Crystal record: Fe3PtB4 (Imm2)

This crystal was built from Fe3NiB4 (Imm2; itself made from FeB by substitution) by replacing Ni by Pt.

Method
VASP relaxed the cell in PBEsol, with PBE PAW potentials (B, Fe, Pt), a 520 eV cutoff, Gaussian smearing of 0.1 eV. A copy was also relaxed with the machine-learned potential MACE-MPA-0 and r2SCAN (VASP).

Computing times, on virtual CPUs of a shared server
Method | k-points | One run
PBEsol (VASP) | 12×12×12 | 2.9 min on 12 CPUs
r2SCAN (VASP) | 12×12×12 | 10 min on 16 CPUs
MACE-MPA-0 | n/a | under 1 s on 1 CPU
One run is the wall time to compute the 8-atom cell from scratch, at fixed geometry with those k-points, plus any analysis of its bands, orbitals and charges, which differs between methods.

The density of states is a broadened average over interpolated bands, and can be 20% or more from the value at the Fermi level itself. The spins were started parallel, and another order may lie lower.

Structure
The crystal is orthorhombic (Imm2). Its primitive cell in extended XYZ format, in Å:
8
Lattice="0 -3.012 0 -2.9842 0 0 1.4921 -1.506 -7.5626" pbc="T T T"
B -1.492 -1.506 -2.462
B -1.492 -3.012 -6.089
B -1.492 -3.012 -1.457
B 0 -3.012 -4.978
Fe 0 -3.012 -2.96
Fe 0 -1.506 -0.942
Fe -1.492 -1.506 -4.558
Pt 0 -1.506 -6.805

Stability
At 0 K, MACE-MPA-0 finds it unstable against strain.

Properties
Formation energy (eV/atom): PBEsol gives −0.285, MACE-MPA-0 gives −0.168
Spin moment per atom (μB): PBEsol gives 0.43, r2SCAN gives 0.79
Volume per atom (Å³): PBEsol gives 8.50, MACE-MPA-0 gives 8.70
Density of states at E_F (states/eV per atom): PBEsol gives 0.61, r2SCAN gives 0.41

It has no band gap in PBEsol, and the states at the Fermi level are mainly Fe d.